Tetragonal Mg4Au3Sb from first principles

This crystal was built from Ca4Au3Sb (I4/mmm) by replacing Ca by Mg.

How was it computed?
PBEsol: plane-wave DFT, gave the structure
HSE06: hybrid DFT, relaxed for itself
PET-MAD-S 1.6: machine-learned potential, relaxed for itself
HSE12s: hybrid DFT, relaxed for itself

Computing times, on virtual CPUs of a shared AMD EPYC server
Method | k-points | One run
PBEsol | 8×8×8 | 45 s on 1 CPU
r2SCAN | 8×8×8 | 43 s on 1 CPU
HSE06 | 7×7×7 | 1.9 min on 8 CPUs
HSE12s | 7×7×7 | 1.7 min on 8 CPUs
PET-MAD-S 1.6 | n/a | under 1 s on 1 CPU
One run is the wall time to compute the 8-atom cell from scratch, at fixed geometry with those k-points, plus any analysis of its bands, orbitals and charges, which differs between methods.

HSE06 tends to make a metal's bands too wide and its moments too large, so a GGA is often nearer to measurement. HSE12s tends to make a metal's bands too wide and its moments too large, so a GGA is often nearer to measurement. HSE12s is a refit of the screened hybrid HSE06, with more exact exchange of half the range. The density of states is a broadened average over interpolated bands, and can be 20% or more from the value at the Fermi level itself.

Where are the atoms?
data_Mg4Au3Sb
_symmetry_space_group_name_H-M 'I4/mmm'
_symmetry_Int_Tables_number 139
_cell_length_a 4.801
_cell_length_b 4.801
_cell_length_c 13.009
_cell_angle_alpha 90
_cell_angle_beta 90
_cell_angle_gamma 90
loop_
_atom_site_label
_atom_site_fract_x
_atom_site_fract_y
_atom_site_fract_z
Mg1 0 0.5 0.1329
Sb1 0 0 0.5
Au1 0 0 0
Au2 0 0 0.2425

What does the calculation predict?
Property | PBEsol | HSE06 | PET-MAD-S 1.6 | HSE12s
Formation energy (eV/atom) | −0.459 | −0.461 | −0.479 | n/a
Volume per atom (Å³) | 18.74 | 19.20 | 19.02 | 19.24
Bulk modulus (GPa) | 77 | 71 | 66 | n/a
Density of states at E_F (states/eV per atom) | 0.25 | 0.21 | n/a | 0.22
Shear modulus (GPa) | 26 | 28 | 13 | n/a
Debye temperature from elasticity (K) | 216 | 223 | 155 | n/a
Highest phonon at Γ (cm⁻¹) | 291 | n/a | 242 | n/a

It has no band gap in PBEsol. It has none in HSE06 or HSE12s either.

What is known of its stability?
At 0 K, PBEsol finds no imaginary vibration at the zone centre, though PET-MAD-S 1.6 finds a vibration that is very soft or unstable.